Relaxed structures: LiIr2AgO6

A uniaxial stress strained LiIr2AgO6 along [11-20]. Positive strain is tensile. The atoms and the rest of the lattice relaxed, so that the only stress is the imposed one.

LiIr2AgO6 (R3), -1% uniaxial strain along [11-20], relaxed in PBEsol (VASP):
10
Lattice="2.6184 -1.519 4.3737 -0.0001 3.0808 4.3888 -2.6184 -1.5189 4.3738" pbc="T T T"
Li 0.005 0.011 3.178
O -1.027 -1.219 5.399
O 1.595 -0.281 5.409
O -0.541 1.553 5.412
Ir -0.001 0.022 6.516
O 0.667 -1.509 7.588
O -1.65 0.208 7.593
O 0.97 1.376 7.597
Ag -0.016 0.032 9.778
Ir -0.001 0.042 13.049

LiIr2AgO6 (R3), +1% uniaxial strain along [11-20], relaxed in PBEsol (VASP):
10
Lattice="2.6713 -1.5338 4.3404 0.0001 3.0312 4.3276 -2.6712 -1.5338 4.3403" pbc="T T T"
Li -0.005 -0.009 3.161
O -0.555 1.508 5.347
O -1.068 -1.255 5.355
O 1.605 -0.297 5.352
Ir 0.001 -0.018 6.45
O 0.68 -1.543 7.521
O -1.671 0.157 7.515
O 1.001 1.323 7.516
Ag 0.013 -0.027 9.683
Ir 0.001 -0.036 12.922

LiIr2AgO6 (R3), +2% uniaxial strain along [11-20], relaxed in PBEsol (VASP):
10
Lattice="2.6977 -1.5398 4.3205 0 3.0112 4.2966 -2.6977 -1.5398 4.3205" pbc="T T T"
Li -0.01 -0.017 3.147
O -1.085 -1.269 5.328
O 1.614 -0.305 5.323
O -0.563 1.49 5.314
Ir 0.002 -0.034 6.414
O 0.685 -1.557 7.484
O -1.683 0.137 7.47
O 1.016 1.301 7.474
Ag 0.023 -0.051 9.631
Ir 0.002 -0.068 12.852

LiIr2AgO6 (R3), +2% uniaxial strain along [11-20], other dimensions held, relaxed in PBEsol (VASP):
10
Lattice="2.6977 -1.527 4.3586 0 3.054 4.3586 -2.6977 -1.527 4.3586" pbc="T T T"
Li 0 0 3.177
O -1.087 -1.242 5.386
O 1.612 -0.286 5.372
O -0.563 1.528 5.379
Ir 0.001 0 6.482
O 0.678 -1.528 7.556
O -1.677 0.192 7.558
O 1.022 1.335 7.555
Ag 0.013 0 9.734
Ir 0.001 0 12.991
